Relaxed structures: WMo7N8

One point defect at a time was put into WMo7N8: N vacancy (site 4 of 4); Mo vacancy (site 1 of 5); N interstitial. The perfect cell has 32 atoms. Its lattice was held, and the atoms relaxed.

A neutral N vacancy (site 4 of 4) in WMo7N8 (Pmm2), 32-atom cell, relaxed in r2SCAN:
31
Lattice="-5.6887 0 0 2.8443 0 4.9335 0 11.4106 0" pbc="T T T"
Mo -2.848 8.563 0.013
Mo 0.003 8.563 0.013
N -4.267 4.317 0.822
N -1.422 4.321 0.814
N -4.267 7.077 0.823
N -1.422 7.064 0.82
N -2.851 1.358 1.65
N 0.006 1.358 1.65
N -2.834 10.053 1.663
N -0.011 10.053 1.663
W -1.422 0.006 2.47
W 1.422 0.025 2.477
Mo -1.422 2.846 2.47
Mo 1.422 2.853 2.478
Mo -1.422 5.693 2.466
Mo 1.422 5.701 2.469
Mo -4.267 8.555 2.457
Mo -1.422 8.553 2.454
N -2.851 4.32 3.294
N 0.007 4.32 3.294
N -2.844 7.072 3.292
N 0 7.072 3.292
N -1.422 1.37 4.107
N -1.422 10.033 4.084
N 1.422 10.089 4.102
Mo -2.844 0.021 4.925
Mo -0.001 0.021 4.925
Mo 0.012 2.846 4.926
Mo 2.832 2.846 4.926
Mo 0.002 5.701 4.933
Mo 2.843 5.701 4.933

A neutral N vacancy (site 4 of 4) in WMo7N8 (Pmm2), 32-atom cell, relaxed in PBEsol:
31
Lattice="-5.6595 0 0 2.8297 0 4.9129 0 11.3189 0" pbc="T T T"
Mo -2.827 5.657 0
Mo -0.003 5.657 0
Mo -2.83 8.491 0.003
Mo 0.001 8.491 0.003
N -4.245 4.277 0.818
N -1.415 4.271 0.812
N -4.245 7.04 0.82
N -1.415 7.024 0.818
N -2.835 1.359 1.64
N 0.005 1.359 1.64
N -2.822 9.957 1.652
N -0.008 9.957 1.652
W -1.415 0.003 2.459
W 1.415 0.021 2.465
Mo -4.245 2.839 2.452
Mo -1.415 2.825 2.463
Mo -1.415 5.649 2.456
Mo 1.415 5.657 2.459
Mo -4.245 8.482 2.455
Mo -1.415 8.48 2.454
N -2.836 4.272 3.281
N 0.007 4.272 3.281
N -2.831 7.026 3.279
N 0.001 7.026 3.279
N -1.415 1.367 4.092
N -1.415 9.944 4.072
N 1.415 10 4.086
Mo -2.829 0.017 4.906
Mo -0.001 0.017 4.906
Mo -2.827 2.831 4.911
Mo -0.002 2.831 4.911

A neutral N interstitial in WMo7N8 (Pmm2), 32-atom cell, relaxed in r2SCAN:
33
Lattice="-5.6887 0 0 2.8443 0 4.9335 0 11.4106 0" pbc="T T T"
Mo -2.707 8.463 0.075
Mo -0.141 8.463 0.075
N -4.268 4.361 0.808
N -1.424 4.378 0.8
N -1.424 6.991 0.809
N -4.268 7.091 0.817
N -2.871 1.441 1.65
N 0.022 1.441 1.65
N -2.832 10.125 1.64
N -0.016 10.125 1.64
Mo -1.424 8.455 2.299
W -1.424 0.16 2.409
Mo -4.268 2.94 2.445
Mo -1.424 2.932 2.418
W -4.268 0.048 2.456
Mo -4.268 5.736 2.451
Mo -1.424 5.704 2.467
Mo -4.268 8.596 2.454
N -2.848 4.353 3.273
N 0 4.353 3.273
N -2.856 7.095 3.271
N 0.008 7.095 3.271
N -1.424 1.541 4.07
N 1.42 1.462 4.057
N -1.424 9.251 4.103
N 1.42 10.103 4.093
N -1.424 10.556 4.092
Mo 0.037 0.166 4.933
Mo 2.804 0.166 4.933
Mo 0.005 2.924 4.93
Mo 2.836 2.924 4.93
Mo -2.832 5.707 4.91
Mo -0.016 5.707 4.91

A neutral N interstitial in WMo7N8 (Pmm2), 32-atom cell, relaxed in PBEsol:
33
Lattice="-5.6595 0 0 2.8297 0 4.9129 0 11.3189 0" pbc="T T T"
Mo -2.789 0.163 0.002
Mo -0.044 0.163 0.002
Mo -2.699 8.396 0.071
Mo -0.135 8.396 0.071
N -4.247 4.32 0.806
N -1.417 4.329 0.798
N -1.417 6.936 0.805
N -4.247 7.043 0.814
N -2.857 1.445 1.64
N 0.023 1.445 1.64
N -2.819 10.024 1.632
N -0.015 10.024 1.632
Mo -1.417 8.389 2.295
W -4.247 0.047 2.445
W -1.417 0.158 2.394
Mo -4.247 2.914 2.437
Mo -1.417 2.908 2.424
Mo -4.247 5.692 2.441
Mo -4.247 8.528 2.445
Mo -1.417 5.66 2.456
N -2.835 4.317 3.259
N 0.001 4.317 3.259
N -2.841 7.046 3.259
N 0.007 7.046 3.259
N 1.413 1.462 4.039
N -1.417 1.53 4.056
N -1.417 9.179 4.084
N 1.413 10.004 4.076
N -1.417 10.478 4.077
Mo -2.832 2.899 4.9
Mo -0.001 2.899 4.9
Mo -2.818 5.661 4.89
Mo -0.015 5.661 4.89
